Relaxed structures from a DFT study of La on Si's site in HfSiO4 (I41/amd)

They can include metastable forms and reference structures, such as a clean host or a free molecule. Learned potentials proposed many of the starting structures, and made any amorphous part.

A periodic cell (Hf16LaO64Si15, charge +2, net moment 1 μB), relaxed in HSE06:
96
Lattice="6.5812 -6.5812 5.9708 6.5812 6.5812 5.9708 -6.5812 -6.5812 5.9708" pbc="T T T"
O -1.225 -1.637 2.63
O 1.2 -1.469 2.672
Hf 3.686 1.623 3.625
Si -0.036 -1.608 3.724
O 3.279 -2.846 4.14
O 3.415 -0.42 4.1
O 1.74 1.512 4.525
O -0.006 -2.852 4.772
O -0.087 -0.433 4.847
Hf 0.013 -4.941 5.195
Si 3.307 -1.616 5.196
O -2.069 -4.964 5.634
O 4.456 -4.999 5.562
O 4.468 1.617 5.6
O -4.548 -4.921 5.663
O 2.073 -4.945 5.655
O 2.077 -1.592 6.251
O 4.501 -1.571 6.285
O 6.385 -3.519 6.632
Si 3.319 -4.951 6.707
Si -3.286 -4.948 6.655
Hf -0.007 -1.678 6.671
Hf 6.547 -1.476 6.711
Hf 6.554 4.98 6.652
Si 3.352 1.662 6.754
O 6.507 -6.175 6.901
O 0.071 -6.168 7.091
O 0.059 -3.747 7.075
O 6.567 2.902 7.131
O 6.57 0.509 7.156
O 3.344 -6.15 7.791
O -3.401 -6.107 7.809
O -3.356 -3.766 7.794
O 3.382 -3.722 7.76
O 3.278 0.43 7.768
O 3.317 2.863 7.805
Si 0.205 -4.952 8.135
Hf -3.307 -8.259 8.203
Hf 3.298 -8.203 8.201
Hf 3.279 -1.665 8.185
Si 6.546 1.725 8.23
La 7.236 -4.728 8.292
O -1.223 -8.165 8.6
O 1.208 -8.215 8.607
O 7.749 -1.877 8.609
O -1.229 -1.751 8.572
O 1.211 -1.73 8.559
O 5.365 -1.635 8.608
O -1.002 -4.959 9.231
O 1.347 -4.933 9.252
O 5.329 1.664 9.285
O 7.755 1.674 9.305
O 5.433 -4.933 9.504
Si -0.002 -1.737 9.626
Si -0.01 -8.2 9.667
Hf 3.393 -4.94 9.704
Si 6.549 -1.684 9.715
Hf 3.264 1.647 9.691
Hf 9.821 1.629 9.739
O 3.26 -9.45 10.122
O 3.283 -7.014 10.12
O 3.307 -2.861 10.112
O 9.922 -2.925 10.095
O 9.811 -0.495 10.087
O 3.255 -0.429 10.101
O 0.001 -9.522 10.634
O -0.008 -2.912 10.739
O -0.002 -0.509 10.653
O 6.596 -0.449 10.745
O -0.002 -7.011 10.775
O 6.553 -2.897 10.797
Hf -0.08 -11.646 11.082
Si 3.258 -8.229 11.19
Hf 0.072 -4.906 11.203
Si 9.858 -1.701 11.175
Si 3.275 -1.643 11.182
Hf 6.315 -4.956 11.391
O 2.02 -4.935 11.627
O 4.369 -4.959 11.722
O 8.494 -4.636 11.842
O 11.072 -1.679 12.24
O 4.463 -8.252 12.28
O 2.041 -8.21 12.271
O 2.065 -1.661 12.264
O 8.65 -1.69 12.258
O 4.484 -1.614 12.271
Hf 6.578 -1.648 12.678
Si 3.152 -4.943 12.762
O 6.527 -6.182 13.146
O 6.428 -3.716 13.181
O 3.162 -6.166 13.805
O 3.197 -3.727 13.81
Hf 3.293 -8.21 14.172
Si 6.529 -4.96 14.206
O 5.299 -5.02 15.237
O 7.775 -4.966 15.225

A periodic cell (Hf16LaO64Si15, charge +1), relaxed in HSE06:
96
Lattice="6.5812 -6.5812 5.9708 6.5812 6.5812 5.9708 -6.5812 -6.5812 5.9708" pbc="T T T"
O -1.227 -1.64 2.641
O 1.199 -1.443 2.663
Hf 3.684 1.644 3.617
Si -0.029 -1.603 3.722
O 3.253 -2.819 4.125
O 3.374 -0.389 4.115
O 1.743 1.666 4.537
O 0.007 -2.843 4.766
O -0.043 -0.413 4.842
Hf 0.015 -4.937 5.173
Si 3.284 -1.602 5.195
O -2.059 -4.94 5.62
O 4.441 -4.945 5.571
O 4.46 1.646 5.591
O -4.531 -4.93 5.662
O 2.07 -4.935 5.652
O 1.89 1.549 5.938
O 2.068 -1.589 6.263
O 4.481 -1.597 6.274
Si -3.27 -4.938 6.65
Hf 6.545 -1.67 6.62
Hf 6.547 4.965 6.624
Si 3.31 -4.939 6.715
Hf -0.005 -1.661 6.689
Si 3.37 1.637 6.765
O 6.458 -6.226 6.875
O 6.429 -3.64 6.867
O 0.066 -6.145 7.069
O 0.062 -3.731 7.07
O 6.566 0.434 7.13
O 6.564 2.857 7.129
O 3.342 -6.154 7.778
O -3.352 -6.108 7.791
O -3.346 -3.766 7.792
O 3.349 -3.723 7.777
O 3.327 0.428 7.803
O 3.316 2.858 7.788
Si 0.203 -4.938 8.127
Hf -3.302 -8.248 8.194
Hf 3.297 -8.208 8.187
Hf 3.297 -1.669 8.192
Si 6.547 1.646 8.201
La 7.274 -4.914 8.331
O 1.211 -8.167 8.559
O -1.228 -8.127 8.568
O 7.779 -1.867 8.634
O -1.229 -1.75 8.568
O 1.211 -1.704 8.564
O 5.353 -1.647 8.611
O -1.006 -4.939 9.219
O 1.344 -4.935 9.241
O 5.338 1.647 9.276
O 7.756 1.647 9.288
O 5.41 -4.943 9.537
Si -0.003 -8.172 9.63
Si -0.006 -1.7 9.633
Hf 3.391 -4.938 9.709
Si 6.551 -1.691 9.692
Hf 3.263 1.643 9.691
Hf 9.822 1.644 9.741
O 3.259 -9.447 10.105
O 3.287 -7.014 10.116
O 3.29 -2.861 10.116
O 9.97 -2.901 10.083
O 9.83 -0.473 10.093
O 3.255 -0.428 10.112
O -0.009 -9.41 10.636
O -0.018 -0.461 10.639
O -0.002 -6.976 10.733
O -0.003 -2.896 10.735
O 6.594 -0.449 10.735
O 6.525 -2.88 10.811
Hf -0.087 -11.518 11.155
Si 3.27 -8.233 11.179
Hf 0.066 -4.934 11.21
Si 9.87 -1.689 11.164
Si 3.271 -1.644 11.182
Hf 6.305 -4.941 11.404
O 2.022 -4.936 11.625
O 4.362 -4.937 11.737
O 8.65 -1.718 12.227
O 11.064 -1.684 12.247
O 4.478 -8.252 12.262
O 2.067 -8.22 12.266
O 2.067 -1.659 12.267
O 4.479 -1.623 12.264
Hf 6.578 -1.634 12.655
Si 3.143 -4.937 12.767
O 6.441 -6.175 13.186
O 6.468 -3.706 13.177
O 3.177 -6.158 13.809
O 3.18 -3.717 13.81
Hf 3.281 -8.208 14.166
Si 6.521 -4.938 14.229
O 7.776 -4.941 15.235
O 5.296 -4.929 15.265

A periodic cell (Hf16LaO64Si15, charge -1), relaxed in HSE06:
96
Lattice="6.5812 -6.5812 5.9708 6.5812 6.5812 5.9708 -6.5812 -6.5812 5.9708" pbc="T T T"
O 1.204 -1.612 2.64
O -1.22 -1.524 2.66
Si 0.005 -1.616 3.722
Hf 3.13 1.643 3.751
O 3.287 -0.433 4.148
O 3.313 -2.857 4.158
O -0.013 -2.866 4.764
O 0.044 -0.463 4.863
Hf -0.029 -4.938 5.199
Si 3.307 -1.643 5.218
O -4.436 -5.015 5.535
O -2.073 -4.937 5.648
O 2.063 -4.945 5.639
O 4.543 -4.888 5.687
O 2.128 1.638 5.717
O 4.535 1.649 5.663
O 2.105 -1.687 6.303
O 4.519 -1.635 6.291
Hf 6.625 -1.627 6.573
Hf 6.599 4.977 6.625
Si -3.321 -4.944 6.703
Si 3.272 -4.943 6.681
O 6.949 -3.552 6.722
Hf 0.01 -1.658 6.688
O 6.696 -6.235 6.815
Si 3.343 1.64 6.751
O -0.051 -6.143 7.084
O -0.046 -3.734 7.088
O 6.6 0.446 7.128
O 6.605 2.861 7.131
O -3.372 -3.71 7.744
O -3.36 -6.151 7.775
O 3.356 -6.137 7.777
O 3.347 -3.757 7.798
O 3.353 0.415 7.81
O 3.339 2.856 7.819
Hf -3.323 -8.217 8.198
Hf 3.286 -8.246 8.195
Si -0.15 -4.939 8.168
La 5.955 -4.738 8.197
Hf 3.293 -1.646 8.199
Si 6.602 1.654 8.207
O -1.237 -8.137 8.539
O 1.213 -8.103 8.556
O 5.395 -1.857 8.589
O 1.229 -1.767 8.578
O -1.221 -1.71 8.558
O 7.808 -1.643 8.626
O -1.337 -4.927 9.248
O 1.054 -4.936 9.255
O 5.372 1.646 9.272
O 7.771 1.636 9.328
O 7.733 -4.955 9.503
Si -0.02 -8.146 9.599
Si -0.004 -1.707 9.624
Hf 3.051 -4.965 9.694
Si 6.595 -1.68 9.684
Hf 3.31 1.63 9.702
Hf 9.86 1.65 9.715
O 3.302 -9.444 10.116
O 3.183 -7.04 10.063
O 4.944 -5.04 10.08
O 3.218 -2.88 10.089
O 9.863 -2.855 10.103
O 3.349 -0.472 10.084
O 9.923 -0.423 10.145
O -0.055 -9.395 10.571
O -0.002 -0.46 10.609
O -0.01 -6.963 10.722
O -0.011 -2.888 10.741
O 6.535 -0.442 10.73
O 6.591 -2.864 10.795
Hf 0.092 -11.512 11.078
Si 3.296 -8.208 11.168
Hf -0.053 -4.917 11.207
Si 3.29 -1.682 11.168
Si 9.886 -1.654 11.185
Hf 6.599 -4.96 11.354
O 2.202 -4.95 11.612
O 4.512 -8.179 12.235
O 2.107 -8.124 12.247
O 2.081 -1.668 12.236
O 4.492 -1.706 12.247
O 11.088 -1.687 12.268
O 8.67 -1.616 12.252
O 4.813 -4.89 12.396
Hf 6.578 -1.648 12.647
Si 3.313 -4.927 12.818
O 6.779 -6.209 13.187
O 6.801 -3.663 13.182
O 3.132 -6.155 13.866
O 3.088 -3.704 13.86
Hf 3.273 -8.227 14.168
Si 6.584 -4.931 14.165
O 5.355 -4.933 15.22
O 7.823 -4.939 15.236

A periodic cell (Hf16LaO64Si15, net moment 1 μB), relaxed in HSE06:
96
Lattice="6.5812 -6.5812 5.9708 6.5812 6.5812 5.9708 -6.5812 -6.5812 5.9708" pbc="T T T"
O 1.211 -1.627 2.639
O -1.213 -1.496 2.669
Si 0.016 -1.613 3.724
Hf 3.154 1.643 3.749
O 3.313 -2.859 4.15
O 3.287 -0.434 4.152
O -0.009 -2.862 4.764
O 0.067 -0.46 4.867
Hf -0.021 -4.938 5.19
Si 3.308 -1.648 5.217
O -4.433 -4.995 5.546
O 2.064 -4.945 5.632
O -2.072 -4.939 5.653
O 4.538 -4.895 5.686
O 2.149 1.643 5.747
O 4.529 1.647 5.656
O 2.108 -1.683 6.306
O 4.518 -1.642 6.293
Hf 6.625 -1.625 6.587
Hf 6.602 4.982 6.635
Si -3.316 -4.943 6.71
Si 3.267 -4.942 6.677
Hf 0.007 -1.664 6.687
O 6.695 -6.22 6.845
O 6.904 -3.577 6.766
Si 3.371 1.642 6.771
O -0.056 -6.144 7.079
O -0.053 -3.735 7.082
O 6.584 0.444 7.132
O 6.587 2.863 7.132
O -3.354 -6.148 7.782
O 3.348 -6.122 7.794
O 3.336 -3.763 7.807
O -3.363 -3.716 7.759
O 3.371 0.418 7.821
O 3.361 2.857 7.829
Hf -3.314 -8.207 8.196
Hf 3.295 -8.243 8.2
Si -0.166 -4.94 8.153
La 5.932 -4.745 8.216
Hf 3.296 -1.642 8.199
Si 6.602 1.656 8.205
O -1.228 -8.145 8.551
O 1.214 -8.126 8.558
O 5.397 -1.869 8.601
O 1.227 -1.751 8.578
O -1.216 -1.71 8.563
O 7.81 -1.637 8.621
O -1.332 -4.929 9.249
O 1.047 -4.936 9.231
O 5.388 1.645 9.284
O 7.793 1.64 9.302
O 7.738 -4.953 9.52
Si -0.011 -8.159 9.612
Si -0.002 -1.702 9.63
Hf 2.986 -4.959 9.681
Si 6.603 -1.681 9.687
Hf 3.331 1.633 9.721
Hf 9.874 1.648 9.705
O 3.311 -9.428 10.11
O 3.176 -7.015 10.084
O 4.965 -5.056 10.14
O 3.223 -2.902 10.106
O 9.865 -2.855 10.109
O 3.344 -0.483 10.085
O 9.917 -0.424 10.131
O -0.029 -9.405 10.592
O 0.004 -0.458 10.621
O -0.005 -6.97 10.725
O -0.007 -2.887 10.741
O 6.545 -0.445 10.733
O 6.604 -2.869 10.798
Hf 0.093 -11.521 11.113
Si 3.295 -8.204 11.171
Hf -0.074 -4.919 11.205
Si 3.293 -1.686 11.173
Si 9.887 -1.648 11.185
Hf 6.703 -4.958 11.358
O 2.11 -4.949 11.6
O 4.682 -4.868 12.088
O 4.512 -8.178 12.234
O 2.087 -1.674 12.241
O 4.497 -1.697 12.247
O 2.106 -8.147 12.251
O 11.088 -1.671 12.27
O 8.673 -1.623 12.256
Hf 6.576 -1.64 12.651
Si 3.232 -4.93 12.772
O 6.697 -6.182 13.177
O 6.71 -3.694 13.173
O 3.194 -6.15 13.82
O 3.162 -3.713 13.821
Hf 3.28 -8.238 14.165
Si 6.616 -4.935 14.202
O 5.367 -4.936 15.222
O 7.845 -4.941 15.246

A periodic cell (Hf16LaO64Si15, charge +3, net moment 2 μB), relaxed in DD-RSH-CAM:
96
Lattice="6.5812 -6.5812 5.9708 6.5812 6.5812 5.9708 -6.5812 -6.5812 5.9708" pbc="T T T"
O -1.206 -1.693 2.644
O 1.172 -1.582 2.63
Si -0.016 -1.654 3.74
O 1.411 1.033 3.673
Hf 3.528 1.556 3.875
O 3.266 -2.879 4.128
O 3.32 -0.48 4.162
O 0.009 -2.874 4.789
O -0.061 -0.482 4.868
Hf 0.013 -4.924 5.211
Si 3.242 -1.689 5.218
O 4.466 -5.046 5.577
O -2.166 -4.94 5.598
O 2.072 -4.929 5.624
O 4.59 1.627 5.692
O 2.16 1.656 5.756
O -4.726 -4.973 5.986
O 2.05 -1.676 6.308
O 4.447 -1.592 6.268
Hf 6.488 -1.508 6.517
Si -3.283 -4.999 6.738
Si 3.287 -4.965 6.691
O 6.203 -3.556 6.729
Hf -0.008 -1.661 6.75
Hf 6.569 4.797 6.734
Si 3.377 1.639 6.776
O -0.008 -6.106 7.099
O -0.014 -3.711 7.121
O 6.625 0.468 7.096
O 6.631 2.834 7.133
O -3.199 -6.171 7.828
O 3.202 -6.157 7.779
O -3.317 -3.774 7.835
O 3.338 -3.759 7.773
O 3.358 0.431 7.832
O 3.388 2.846 7.829
O 5.747 -5.817 8.047
Hf -3.288 -8.256 8.185
Hf 3.281 -8.232 8.196
Si 0.035 -4.913 8.177
Hf 3.274 -1.662 8.212
Si 6.614 1.622 8.211
La 7.457 -4.061 8.256
O -1.21 -8.14 8.54
O 1.209 -8.115 8.537
O 7.769 -1.681 8.581
O 5.361 -1.612 8.584
O -1.194 -1.587 8.679
O 1.198 -1.588 8.673
O 5.383 -5.217 9.12
O -1.126 -4.9 9.293
O 1.226 -4.901 9.263
O 5.412 1.619 9.281
O 7.806 1.608 9.279
Si 0.003 -8.108 9.582
Hf 3.223 -4.965 9.666
Si 6.541 -1.625 9.666
Hf 3.348 1.631 9.659
Hf 9.86 1.622 9.679
Si 0.01 -1.551 9.769
O 3.246 -9.468 10.128
O 3.288 -7.048 10.117
O 3.288 -2.866 10.088
O 9.846 -2.912 10.109
O 9.847 -0.484 10.085
O 3.255 -0.433 10.142
O 6.628 -3.03 10.503
O 0.022 -9.33 10.582
O -0.014 -6.931 10.693
O 0.013 -2.813 10.796
O 6.575 -0.495 10.789
O -0.011 -0.384 10.924
Hf -0.082 -11.348 11.041
Si 3.269 -8.26 11.195
Hf 0.09 -4.884 11.183
Si 3.28 -1.667 11.181
Si 9.86 -1.687 11.175
Hf 6.656 -5.019 11.357
O 4.551 -4.941 11.538
O 2.132 -4.937 11.586
O 4.512 -1.698 12.219
O 8.649 -1.7 12.233
O 2.053 -8.268 12.264
O 4.478 -8.262 12.287
O 2.084 -1.663 12.282
O 11.071 -1.662 12.259
Si 3.359 -4.933 12.645
Hf 6.583 -1.599 12.677
O 6.617 -6.126 13.147
O 6.622 -3.707 13.081
O 3.337 -6.141 13.722
O 3.32 -3.742 13.729
Hf 3.353 -8.171 14.167
Si 6.628 -4.889 14.181
O 5.387 -4.886 15.205
O 7.817 -4.895 15.271

A periodic cell (Hf16LaO64Si15, charge +2, net moment 1 μB), relaxed in DD-RSH-CAM:
96
Lattice="6.5812 -6.5812 5.9708 6.5812 6.5812 5.9708 -6.5812 -6.5812 5.9708" pbc="T T T"
O -1.219 -1.634 2.63
O 1.191 -1.464 2.671
Hf 3.692 1.628 3.636
Si -0.036 -1.61 3.722
O 3.276 -2.836 4.14
O 3.413 -0.424 4.102
O 1.75 1.518 4.547
O -0.006 -2.845 4.768
O -0.081 -0.437 4.839
Hf 0.011 -4.945 5.193
Si 3.306 -1.614 5.194
O -2.082 -4.958 5.637
O 4.449 -4.994 5.563
O 4.46 1.621 5.605
O -4.546 -4.916 5.677
O 2.079 -4.945 5.652
O 2.085 -1.593 6.247
O 4.492 -1.57 6.282
Hf 6.551 4.963 6.639
Si -3.287 -4.943 6.662
Si 3.316 -4.949 6.704
O 6.361 -3.54 6.67
Hf -0.004 -1.679 6.666
Hf 6.547 -1.477 6.684
Si 3.352 1.666 6.76
O 6.507 -6.189 6.869
O 0.071 -6.158 7.092
O 0.062 -3.754 7.074
O 6.569 0.508 7.15
O 6.567 2.886 7.132
O -3.397 -6.098 7.811
O 3.342 -6.141 7.787
O -3.363 -3.773 7.801
O 3.377 -3.728 7.756
O 3.28 0.441 7.771
O 3.321 2.857 7.809
Si 0.199 -4.95 8.134
Hf -3.301 -8.261 8.205
Hf 3.295 -8.202 8.202
Hf 3.283 -1.663 8.183
Si 6.546 1.713 8.226
La 7.246 -4.815 8.309
O -1.212 -8.176 8.603
O 1.201 -8.215 8.606
O 7.743 -1.872 8.607
O -1.221 -1.754 8.565
O 1.205 -1.727 8.554
O 5.37 -1.64 8.605
O -0.999 -4.952 9.227
O 1.339 -4.931 9.245
O 5.338 1.66 9.282
O 7.746 1.667 9.3
O 5.432 -4.929 9.519
Si -0.003 -1.738 9.616
Si -0.006 -8.213 9.672
Hf 3.388 -4.938 9.704
Si 6.549 -1.687 9.707
Hf 9.818 1.632 9.738
Hf 3.266 1.651 9.694
O 3.261 -9.44 10.124
O 3.286 -7.019 10.122
O 3.305 -2.851 10.113
O 9.927 -2.916 10.099
O 9.816 -0.501 10.087
O 3.256 -0.433 10.106
O -0.01 -0.515 10.634
O -0.002 -9.477 10.686
O -0.006 -2.905 10.729
O 6.592 -0.46 10.741
O 0 -7.004 10.76
O 6.554 -2.888 10.795
Hf -0.084 -11.646 11.068
Si 3.26 -8.227 11.189
Hf 0.082 -4.907 11.2
Si 9.859 -1.698 11.174
Si 3.276 -1.642 11.182
Hf 6.312 -4.948 11.4
O 2.027 -4.934 11.634
O 4.364 -4.953 11.727
O 8.501 -4.647 11.851
O 11.065 -1.679 12.236
O 4.457 -8.25 12.276
O 2.053 -8.204 12.269
O 2.073 -1.66 12.261
O 8.659 -1.688 12.254
O 4.476 -1.617 12.271
Hf 6.581 -1.645 12.68
Si 3.155 -4.942 12.763
O 6.522 -6.17 13.147
O 6.436 -3.723 13.18
O 3.169 -6.157 13.805
O 3.194 -3.733 13.811
Hf 3.288 -8.21 14.17
Si 6.53 -4.956 14.206
O 5.308 -5.005 15.237
O 7.765 -4.962 15.228

A periodic cell (Hf16LaO64Si15, charge +1), relaxed in DD-RSH-CAM:
96
Lattice="6.5812 -6.5812 5.9708 6.5812 6.5812 5.9708 -6.5812 -6.5812 5.9708" pbc="T T T"
O -1.22 -1.632 2.643
O 1.193 -1.454 2.666
Hf 3.691 1.643 3.622
Si -0.028 -1.604 3.722
O 3.258 -2.812 4.126
O 3.376 -0.397 4.118
O 1.749 1.668 4.55
O 0.004 -2.836 4.766
O -0.039 -0.419 4.837
Hf 0.014 -4.936 5.177
Si 3.287 -1.604 5.194
O -2.068 -4.939 5.629
O 2.078 -4.936 5.649
O 4.44 -4.943 5.576
O 4.445 1.647 5.597
O -4.514 -4.932 5.657
O 1.895 1.552 5.937
O 2.079 -1.591 6.26
O 4.476 -1.601 6.272
Hf 6.547 -1.661 6.609
Hf 6.549 4.956 6.616
Si -3.272 -4.938 6.657
Si 3.309 -4.938 6.712
Hf -0.003 -1.664 6.685
O 6.459 -3.637 6.846
Si 3.362 1.636 6.769
O 6.48 -6.23 6.852
O 0.066 -6.136 7.072
O 0.064 -3.738 7.073
O 6.562 0.444 7.13
O 6.561 2.847 7.129
O -3.358 -6.103 7.795
O 3.34 -6.145 7.774
O -3.355 -3.772 7.796
O 3.346 -3.732 7.774
O 3.324 0.433 7.804
O 3.313 2.852 7.789
Si 0.194 -4.938 8.13
Hf -3.304 -8.253 8.197
Hf 3.298 -8.204 8.191
Hf 3.297 -1.674 8.193
Si 6.547 1.646 8.203
La 7.254 -4.922 8.336
O 1.204 -8.166 8.558
O -1.221 -8.127 8.564
O 7.773 -1.854 8.638
O -1.22 -1.75 8.565
O 1.203 -1.706 8.562
O 5.361 -1.657 8.613
O -1.006 -4.938 9.219
O 1.332 -4.935 9.237
O 5.345 1.646 9.277
O 7.748 1.646 9.289
Si -0.005 -8.168 9.624
O 5.399 -4.941 9.552
Si -0.007 -1.705 9.627
Hf 3.375 -4.939 9.714
Si 6.551 -1.689 9.693
Hf 3.266 1.644 9.694
Hf 9.824 1.645 9.742
O 3.261 -9.438 10.109
O 3.286 -7.021 10.118
O 3.288 -2.855 10.118
O 9.972 -2.891 10.084
O 9.836 -0.479 10.094
O 3.259 -0.437 10.114
O -0.014 -9.395 10.629
O -0.023 -0.477 10.632
O -0.004 -6.979 10.727
O -0.004 -2.892 10.73
O 6.589 -0.457 10.735
O 6.53 -2.873 10.808
Hf -0.083 -11.518 11.143
Si 3.271 -8.231 11.18
Hf 0.072 -4.935 11.211
Si 9.872 -1.687 11.162
Si 3.272 -1.646 11.181
Hf 6.298 -4.943 11.413
O 2.024 -4.936 11.632
O 4.355 -4.936 11.746
O 8.661 -1.713 12.224
O 11.058 -1.682 12.245
O 2.074 -8.217 12.263
O 4.471 -8.25 12.261
O 2.074 -1.661 12.263
O 4.471 -1.626 12.263
Hf 6.578 -1.629 12.655
Si 3.142 -4.937 12.769
O 6.446 -6.166 13.188
O 6.471 -3.716 13.179
O 3.177 -6.148 13.811
O 3.179 -3.726 13.811
Hf 3.28 -8.202 14.165
Si 6.522 -4.938 14.233
O 7.771 -4.941 15.235
O 5.304 -4.931 15.265

A periodic cell (Hf16LaO64Si15, charge -1), relaxed in DD-RSH-CAM:
96
Lattice="6.5812 -6.5812 5.9708 6.5812 6.5812 5.9708 -6.5812 -6.5812 5.9708" pbc="T T T"
O 1.199 -1.616 2.645
O -1.208 -1.518 2.657
Si 0.005 -1.618 3.721
Hf 3.146 1.644 3.768
O 3.286 -0.441 4.148
O 3.314 -2.85 4.165
O -0.015 -2.856 4.763
O 0.027 -0.465 4.853
Hf -0.025 -4.938 5.202
Si 3.304 -1.641 5.218
O -4.432 -4.979 5.542
O 2.072 -4.938 5.647
O -2.079 -4.937 5.652
O 4.527 -4.911 5.678
O 2.136 1.64 5.739
O 4.527 1.646 5.669
O 2.108 -1.679 6.297
O 4.508 -1.622 6.287
Hf 6.616 -1.631 6.567
Hf 6.603 4.952 6.601
Si -3.319 -4.94 6.704
Si 3.277 -4.94 6.686
O 6.863 -3.554 6.708
Hf 0.004 -1.657 6.683
O 6.714 -6.27 6.763
Si 3.346 1.642 6.761
O -0.049 -6.132 7.087
O -0.049 -3.741 7.089
O 6.599 0.452 7.129
O 6.602 2.845 7.132
O -3.359 -6.144 7.77
O 3.361 -6.126 7.78
O 3.364 -3.759 7.793
O -3.367 -3.722 7.753
O 3.357 0.427 7.819
O 3.349 2.852 7.823
Hf -3.322 -8.216 8.2
Hf 3.289 -8.242 8.196
Si -0.137 -4.937 8.169
La 6.006 -4.826 8.193
Hf 3.293 -1.641 8.199
Si 6.6 1.648 8.209
O -1.227 -8.133 8.537
O 1.208 -8.099 8.552
O 1.217 -1.771 8.565
O 5.393 -1.829 8.603
O -1.217 -1.719 8.552
O 7.797 -1.656 8.627
O -1.317 -4.932 9.246
O 1.06 -4.935 9.251
O 5.382 1.645 9.275
O 7.764 1.639 9.325
O 7.751 -4.948 9.541
Si -0.016 -8.142 9.592
Si -0.005 -1.717 9.609
Hf 3.058 -4.952 9.704
Si 6.592 -1.677 9.686
Hf 3.313 1.638 9.709
Hf 9.86 1.648 9.722
O 3.307 -9.425 10.111
O 3.192 -7.035 10.073
O 4.946 -4.991 10.069
O 3.205 -2.862 10.088
O 9.868 -2.849 10.111
O 3.332 -0.472 10.092
O 9.91 -0.434 10.145
O -0.036 -9.383 10.557
O 0.004 -0.479 10.584
O -0.008 -6.97 10.716
O -0.01 -2.89 10.728
O 6.545 -0.446 10.731
O 6.593 -2.847 10.802
Hf 0.089 -11.514 11.068
Si 3.291 -8.205 11.168
Hf -0.059 -4.924 11.204
Si 3.287 -1.677 11.169
Si 9.884 -1.653 11.187
Hf 6.589 -4.95 11.372
O 2.206 -4.944 11.623
O 4.495 -8.184 12.235
O 2.104 -8.147 12.242
O 2.091 -1.681 12.237
O 4.485 -1.697 12.242
O 11.083 -1.683 12.262
O 8.68 -1.621 12.255
O 4.786 -4.906 12.376
Hf 6.578 -1.643 12.646
Si 3.309 -4.93 12.83
O 6.762 -6.197 13.188
O 6.775 -3.674 13.186
O 3.13 -6.152 13.872
O 3.103 -3.712 13.87
Hf 3.266 -8.232 14.171
Si 6.595 -4.933 14.174
O 5.369 -4.936 15.221
O 7.823 -4.938 15.237

A periodic cell (Hf16LaO64Si15, net moment 1 μB), relaxed in DD-RSH-CAM:
96
Lattice="6.5812 -6.5812 5.9708 6.5812 6.5812 5.9708 -6.5812 -6.5812 5.9708" pbc="T T T"
O 1.205 -1.624 2.641
O -1.206 -1.5 2.67
Si 0.016 -1.616 3.724
Hf 3.165 1.644 3.756
O 3.312 -2.851 4.153
O 3.287 -0.44 4.153
O -0.008 -2.857 4.764
O 0.059 -0.465 4.862
Hf -0.02 -4.938 5.191
Si 3.306 -1.646 5.217
O -4.431 -4.983 5.553
O 2.074 -4.943 5.639
O -2.078 -4.938 5.653
O 4.526 -4.903 5.683
O 4.527 1.646 5.662
O 2.16 1.641 5.758
O 2.113 -1.679 6.303
O 4.51 -1.636 6.29
Hf 6.621 -1.624 6.576
Hf 6.603 4.969 6.622
Si -3.314 -4.941 6.709
Si 3.272 -4.941 6.683
O 6.857 -3.575 6.746
Hf 0.005 -1.667 6.684
O 6.683 -6.232 6.816
Si 3.375 1.642 6.777
O -0.055 -6.135 7.08
O -0.053 -3.742 7.083
O 6.586 0.452 7.131
O 6.588 2.851 7.132
O -3.354 -6.141 7.779
O 3.355 -6.116 7.797
O 3.352 -3.769 7.809
O -3.362 -3.725 7.76
O 3.374 0.426 7.825
O 3.365 2.851 7.831
Hf -3.315 -8.204 8.198
Hf 3.295 -8.245 8.199
Si -0.158 -4.939 8.153
La 5.959 -4.78 8.224
Hf 3.296 -1.639 8.199
Si 6.602 1.652 8.206
O -1.222 -8.142 8.547
O 1.208 -8.122 8.552
O 5.4 -1.86 8.608
O 1.219 -1.751 8.571
O -1.21 -1.713 8.559
O 7.803 -1.645 8.623
O -1.322 -4.931 9.245
O 1.046 -4.936 9.231
O 5.395 1.644 9.285
O 7.787 1.64 9.301
O 7.745 -4.95 9.542
Si -0.011 -8.153 9.603
Si -0.001 -1.707 9.623
Hf 2.981 -4.956 9.687
Si 6.602 -1.68 9.687
Hf 3.331 1.635 9.724
Hf 9.874 1.649 9.708
O 3.31 -9.42 10.109
O 3.179 -7.019 10.087
O 3.215 -2.891 10.107
O 9.868 -2.85 10.113
O 3.337 -0.486 10.088
O 9.911 -0.432 10.132
O 4.957 -5.035 10.163
O -0.023 -9.39 10.581
O 0.009 -0.472 10.611
O -0.004 -6.972 10.718
O -0.007 -2.885 10.733
O 6.55 -0.451 10.732
O 6.606 -2.86 10.798
Hf 0.091 -11.52 11.098
Si 3.293 -8.205 11.17
Hf -0.077 -4.921 11.203
Si 3.29 -1.684 11.172
Si 9.886 -1.649 11.185
Hf 6.711 -4.955 11.373
O 2.12 -4.948 11.609
O 4.673 -4.866 12.092
O 2.108 -8.155 12.247
O 4.502 -8.182 12.232
O 2.093 -1.675 12.24
O 4.489 -1.694 12.243
O 11.082 -1.67 12.266
O 8.681 -1.624 12.256
Hf 6.576 -1.637 12.648
Si 3.23 -4.929 12.782
O 6.692 -6.174 13.178
O 6.705 -3.701 13.176
O 3.198 -6.146 13.822
O 3.167 -3.718 13.826
Hf 3.277 -8.242 14.167
Si 6.618 -4.935 14.205
O 5.375 -4.936 15.222
O 7.841 -4.941 15.244
